Relaxed structures: HfO2

In HfO2, every Hf atom was replaced by Ti, Zr or Sn. Each began in the structure of HfO2, and the atoms and the lattice relaxed within its symmetry.

TiO2 (P42/nmc), held on the lattice of HfO2, relaxed in PBEsol:
{"group": "P4_2/nmc", "origin": 2, "cell": {"a": 3.567, "c": 5.166}, "sites": [["O", "4d", 0.25, 0.25, 0.4], ["Ti", "2b", 0.25, 0.75, 0.75]]}
